Relaxed structures: TiNiCu2

Films of TiNiCu2 were cut with (001), (100) or (101) faces. Each has the bulk's composition, and bare surfaces. Indices refer to the conventional cell of the ordered crystal (P4/nmm). On the tetragonal axes of the simpler crystal in which Ti and Ni aren't told apart, (001) is of the type {001}, (100) is of the type {100} and (101) is of the type {201}. The in-plane lattice was held at the bulk's, and all atoms relaxed.

The (001) surface of TiNiCu2 (P4/nmm), 10.4 Å film, relaxed in r2SCAN:
8
Lattice="3.0749 0 0 0 3.0749 0 0 0 22.203" pbc="T T F"
Cu 0 1.537 6.426
Ti 1.537 0 7.904
Ni 0 1.537 9.122
Cu 1.537 0 10.505
Cu 0 1.537 11.698
Ni 1.537 0 13.081
Ti 0 1.537 14.299
Cu 1.537 0 15.777

The (001) surface of TiNiCu2 (P4/nmm), 10.4 Å film, relaxed in PBEsol:
8
Lattice="3.0638 0 0 0 3.0638 0 0 0 22.203" pbc="T T F"
Cu 0 1.532 6.467
Ti 1.532 0 7.923
Ni 0 1.532 9.133
Cu 1.532 0 10.506
Cu 0 1.532 11.697
Ni 1.532 0 13.07
Ti 0 1.532 14.28
Cu 1.532 0 15.735

The (100) surface of TiNiCu2 (P4/nmm), 9.2 Å film, relaxed in r2SCAN:
24
Lattice="3.0749 0 0 0 10.505 0 0 0 20.6554" pbc="T T F"
Cu 0 0.649 6.41
Ti 0 8.37 6.529
Ni 0 3.25 6.678
Cu 0 5.808 6.762
Ti 1.537 2.047 7.946
Cu 1.537 9.895 7.883
Ni 1.537 7.285 7.987
Cu 1.537 4.601 8.162
Cu 0 0.589 9.522
Ni 0 3.199 9.623
Cu 0 5.885 9.599
Ti 0 8.49 9.573
Ni 1.537 7.306 11.033
Ti 1.537 2.015 11.083
Cu 1.537 4.62 11.056
Cu 1.537 9.916 11.134
Cu 0 5.904 12.493
Ni 0 3.22 12.668
Ti 0 8.458 12.709
Cu 0 0.61 12.773
Cu 1.537 4.697 13.894
Ni 1.537 7.255 13.978
Ti 1.537 2.135 14.127
Cu 1.537 9.856 14.245

The (100) surface of TiNiCu2 (P4/nmm), 9.2 Å film, relaxed in PBEsol:
24
Lattice="3.0638 0 0 0 10.434 0 0 0 20.6554" pbc="T T F"
Cu 0 0.646 6.43
Ti 0 8.321 6.537
Ni 0 3.232 6.684
Cu 0 5.776 6.757
Cu 1.532 9.828 7.904
Ti 1.532 2.033 7.959
Ni 1.532 7.236 8.001
Cu 1.532 4.573 8.163
Cu 0 0.59 9.529
Ni 0 3.18 9.621
Cu 0 5.846 9.6
Ti 0 8.432 9.572
Ni 1.532 7.254 11.035
Ti 1.532 2.002 11.084
Cu 1.532 4.588 11.056
Cu 1.532 9.844 11.126
Cu 0 5.861 12.493
Ni 0 3.198 12.654
Ti 0 8.401 12.696
Cu 0 0.606 12.751
Cu 1.532 4.658 13.899
Ni 1.532 7.202 13.972
Ti 1.532 2.113 14.119
Cu 1.532 9.788 14.225

The (101) surface of TiNiCu2 (P4/nmm), 8.8 Å film, relaxed in r2SCAN:
24
Lattice="10.9458 0 0 0 3.0749 0 0 0 21.4543" pbc="T T F"
Cu 9.833 0 6.843
Ni 3.174 1.537 6.859
Ti 1.514 0 7.495
Cu 5.515 1.537 7.574
Ti 8.056 1.537 7.876
Cu 3.969 0 8.602
Cu 10.616 1.537 8.557
Ni 6.56 0 9.158
Ni 2.128 1.537 9.347
Cu 9.046 0 9.769
Cu 4.816 1.537 10.32
Ti 0.606 0 10.483
Ti 7.306 1.537 10.971
Cu 3.097 0 11.134
Cu 9.812 1.537 11.686
Ni 5.784 0 12.108
Ni 1.352 1.537 12.296
Cu 8.241 0 12.898
Cu 3.943 1.537 12.852
Ti 10.802 0 13.578
Cu 2.397 0 13.88
Ti 6.398 1.537 13.959
Ni 4.738 0 14.595
Cu 9.025 1.537 14.611

The (101) surface of TiNiCu2 (P4/nmm), 8.8 Å film, relaxed in PBEsol:
24
Lattice="10.8745 0 0 0 3.0638 0 0 0 21.4543" pbc="T T F"
Cu 9.783 0 6.862
Ni 3.159 1.532 6.868
Ti 1.508 0 7.511
Cu 5.496 1.532 7.561
Ti 8.011 1.532 7.903
Cu 3.954 0 8.604
Cu 10.552 1.532 8.58
Ni 6.515 0 9.167
Ni 2.121 1.532 9.349
Cu 8.987 0 9.777
Cu 4.785 1.532 10.32
Ti 0.605 0 10.488
Ti 7.256 1.532 10.966
Cu 3.075 0 11.134
Cu 9.748 1.532 11.677
Ni 5.74 0 12.106
Ni 1.346 1.532 12.287
Cu 8.183 0 12.874
Cu 3.907 1.532 12.851
Ti 10.724 0 13.551
Cu 2.365 0 13.893
Ti 6.352 1.532 13.943
Ni 4.702 0 14.586
Cu 8.952 1.532 14.593
